Relaxed structures: Mg5Zn2Se3Te4

In Mg5Zn2Se3Te4, every Zn atom was replaced by Be, Mn or Hg. Each began in the structure of Mg5Zn2Se3Te4, and the atoms and the lattice relaxed within its symmetry.

Mg5Zn2Se3Te4 (R3m), relaxed in HSE06 (VASP):
{"group": "R3m", "cell": {"a": 4.348, "c": 74.719}, "sites": [["Mg", "3a", 0, 0, 0.1422], ["Mg", "3a", 0, 0, 0.2867], ["Mg", "3a", 0, 0, 0.7096], ["Mg", "3a", 0, 0, 0.8607], ["Mg", "3a", 0, 0, 0.9982], ["Se", "3a", 0, 0, 0.0327], ["Se", "3a", 0, 0, 0.3212], ["Se", "3a", 0, 0, 0.61], ["Te", "3a", 0, 0, 0.1796], ["Te", "3a", 0, 0, 0.4612], ["Te", "3a", 0, 0, 0.7471], ["Te", "3a", 0, 0, 0.8982], ["Zn", "3a", 0, 0, 0.4256], ["Zn", "3a", 0, 0, 0.5769]]}

Mg5Be2Se3Te4 (R3m), relaxed in PBEsol (VASP):
{"group": "R3m", "cell": {"a": 4.212, "c": 73.621}, "sites": [["Be", "3a", 0, 0, 0.426], ["Be", "3a", 0, 0, 0.577], ["Mg", "3a", 0, 0, 0.1417], ["Mg", "3a", 0, 0, 0.2852], ["Mg", "3a", 0, 0, 0.7115], ["Mg", "3a", 0, 0, 0.8622], ["Mg", "3a", 0, 0, 0.9984], ["Se", "3a", 0, 0, 0.0332], ["Se", "3a", 0, 0, 0.32], ["Se", "3a", 0, 0, 0.6071], ["Te", "3a", 0, 0, 0.1793], ["Te", "3a", 0, 0, 0.459], ["Te", "3a", 0, 0, 0.7495], ["Te", "3a", 0, 0, 0.9001]]}

Mg5Be2Se3Te4 (R3m), relaxed in r2SCAN (VASP):
{"group": "R3m", "cell": {"a": 4.236, "c": 73.677}, "sites": [["Be", "3a", 0, 0, 0.4261], ["Be", "3a", 0, 0, 0.5772], ["Mg", "3a", 0, 0, 0.1417], ["Mg", "3a", 0, 0, 0.2853], ["Mg", "3a", 0, 0, 0.7112], ["Mg", "3a", 0, 0, 0.8619], ["Mg", "3a", 0, 0, 0.9983], ["Se", "3a", 0, 0, 0.0331], ["Se", "3a", 0, 0, 0.3201], ["Se", "3a", 0, 0, 0.6074], ["Te", "3a", 0, 0, 0.1794], ["Te", "3a", 0, 0, 0.4593], ["Te", "3a", 0, 0, 0.7492], ["Te", "3a", 0, 0, 0.8999]]}

Mg5Mn2Se3Te4 (R3m), spin-polarized, relaxed in PBEsol (VASP):
{"group": "R3m", "cell": {"a": 4.367, "c": 74.761}, "sites": [["Mg", "3a", 0, 0, 0.0019], ["Mg", "3a", 0, 0, 0.1394], ["Mg", "3a", 0, 0, 0.291], ["Mg", "3a", 0, 0, 0.713], ["Mg", "3a", 0, 0, 0.8576], ["Mn", "3a", 0, 0, 0.4226], ["Mn", "3a", 0, 0, 0.5744], ["Se", "3a", 0, 0, 0.3893], ["Se", "3a", 0, 0, 0.6786], ["Se", "3a", 0, 0, 0.9675], ["Te", "3a", 0, 0, 0.1021], ["Te", "3a", 0, 0, 0.2536], ["Te", "3a", 0, 0, 0.5386], ["Te", "3a", 0, 0, 0.8203]]}

Mg5Mn2Se3Te4 (R3m), spin-polarized, relaxed in r2SCAN (VASP):
{"group": "R3m", "cell": {"a": 4.39, "c": 75.441}, "sites": [["Mg", "3a", 0, 0, 0.0019], ["Mg", "3a", 0, 0, 0.1397], ["Mg", "3a", 0, 0, 0.2914], ["Mg", "3a", 0, 0, 0.7126], ["Mg", "3a", 0, 0, 0.8573], ["Mn", "3a", 0, 0, 0.4225], ["Mn", "3a", 0, 0, 0.5742], ["Se", "3a", 0, 0, 0.3889], ["Se", "3a", 0, 0, 0.6785], ["Se", "3a", 0, 0, 0.9678], ["Te", "3a", 0, 0, 0.1026], ["Te", "3a", 0, 0, 0.2543], ["Te", "3a", 0, 0, 0.538], ["Te", "3a", 0, 0, 0.8203]]}

Mg5Hg2Se3Te4 (R3m), relaxed in PBEsol (VASP):
{"group": "R3m", "cell": {"a": 4.434, "c": 75.495}, "sites": [["Hg", "3a", 0, 0, 0.4225], ["Hg", "3a", 0, 0, 0.5743], ["Mg", "3a", 0, 0, 0.002], ["Mg", "3a", 0, 0, 0.1404], ["Mg", "3a", 0, 0, 0.2922], ["Mg", "3a", 0, 0, 0.712], ["Mg", "3a", 0, 0, 0.8575], ["Se", "3a", 0, 0, 0.3872], ["Se", "3a", 0, 0, 0.6778], ["Se", "3a", 0, 0, 0.9678], ["Te", "3a", 0, 0, 0.1034], ["Te", "3a", 0, 0, 0.2552], ["Te", "3a", 0, 0, 0.5372], ["Te", "3a", 0, 0, 0.8204]]}

Mg5Hg2Se3Te4 (R3m), relaxed in r2SCAN (VASP):
{"group": "R3m", "cell": {"a": 4.445, "c": 76.001}, "sites": [["Hg", "3a", 0, 0, 0.4259], ["Hg", "3a", 0, 0, 0.5776], ["Mg", "3a", 0, 0, 0.1427], ["Mg", "3a", 0, 0, 0.2881], ["Mg", "3a", 0, 0, 0.7078], ["Mg", "3a", 0, 0, 0.8594], ["Mg", "3a", 0, 0, 0.9981], ["Se", "3a", 0, 0, 0.032], ["Se", "3a", 0, 0, 0.3221], ["Se", "3a", 0, 0, 0.6128], ["Te", "3a", 0, 0, 0.1796], ["Te", "3a", 0, 0, 0.4631], ["Te", "3a", 0, 0, 0.7446], ["Te", "3a", 0, 0, 0.8963]]}
